UAg2 (Cmcm)

UAg2 was derived from UPt2 (Cmcm) by replacing Pt by Ag.

Our DFT code relaxed the cell in PBEsol, with our DFT code's soft PAW datasets, plane waves to 420 eV, Gaussian smearing of 0.1 eV. A copy was also relaxed with the hybrid HSE06 (our DFT code).

Computing times, on virtual CPUs of a shared Intel Xeon server
Method | k-points | One run
PBEsol (our DFT code) | 11×11×7 | 68 s on 6 CPUs
r2SCAN (VASP) | 11×11×7 | not given
HSE06 (our DFT code) | 9×9×6 | 12 min on 16 CPUs
One run is the wall time to compute the 6-atom cell from scratch, at fixed geometry with those k-points, plus any analysis of its bands, orbitals and charges, which differs between methods.

In compounds of U, Np and Pu the orbital moment opposes the spin and is usually the larger, so a spin moment doesn't compare with a measured moment. Several 5f metals to which DFT gives moments, such as δ-Pu and UAl2, really have no magnetic order. Spin-orbit coupling is strong in a 5f shell, and a method leaves it out unless its name or settings say otherwise. Spin-orbit coupling splits 5f bands by about 1 eV, so the gaps, masses and densities of states of a method without it are rough. PBEsol: Without a Hubbard U, the 5f levels lie too near the Fermi level, and PBEsol's volumes for magnetic 5f compounds are typically 4 to 5% below the measured ones. HSE06: A partly filled 5f shell can settle in one of several states, which need not be the lowest, nor the same in every cell. HSE06 tends to make a metal's bands too wide and its moments too large, so a GGA is often nearer to measurement. The density of states is a broadened average over interpolated bands, and can be 20% or more from the value at the Fermi level itself. Bulk UAg2 was computed with parallel spins. At its relaxed geometry under PBEsol, the lower of two antiparallel starts ends within 15 meV per magnetic atom, so the true order is left open.

Formation energy (eV/atom): PBEsol gives 0.551, HSE06 gives −0.003
Spin moment per atom (μB): PBEsol gives 1.07, HSE06 gives 1.21
Volume per atom (Å³): PBEsol gives 20.89, HSE06 gives 23.69
Density of states at E_F (states/eV per atom): PBEsol gives 2.51, HSE06 gives 0.59

It has no band gap in PBEsol, and the states at the Fermi level are mainly U f. It has none in HSE06 either.

At 0 K, the machine-learned potential SevenNet-0 finds no imaginary vibration in a supercell of 48 atoms. In PBEsol it is unstable against its elements.

The crystal is orthorhombic (Cmcm). Its primitive cell in extended XYZ format, in Å:
6
Lattice="2.2224 -5.2147 0 2.2224 5.2147 0 0 0 5.4065" pbc="T T T"
Ag 0 0 0
Ag 0 0 2.703
Ag 2.222 0.875 4.055
Ag 2.222 -0.875 1.352
U 2.222 -2.261 4.055
U 2.222 2.261 1.352